Relaxed structures: TeO2

One point defect at a time was put into TeO2: O vacancy; Te vacancy. The perfect cell has 24 atoms. Its lattice was held, and the atoms relaxed.

A neutral Te vacancy in TeO2 (P43212), 24-atom cell, relaxed in PBE (VASP):
{"group": "C2", "cell": {"a": 16.801, "b": 7.037, "c": 7.037, "beta": 114.76}, "sites": [["O", "4c", 0.0143, 0.0586, 0.3223], ["O", "4c", 0.0378, 0.5011, 0.8317], ["O", "4c", 0.0913, 0.7145, 0.5429], ["O", "4c", 0.1469, 0.7758, 0.1016], ["O", "4c", 0.1569, 0.3432, 0.6001], ["O", "4c", 0.1669, 0.1783, 0.1453], ["O", "4c", 0.211, 0.9648, 0.4995], ["O", "4c", 0.2337, 0.4893, 0.002], ["Te", "2b", 0, 0.5284, 0.5], ["Te", "4c", 0.1069, 0.0025, 0.5763], ["Te", "4c", 0.1386, 0.4834, 0.0884], ["Te", "4c", 0.2336, 0.9583, 0.2444]]}
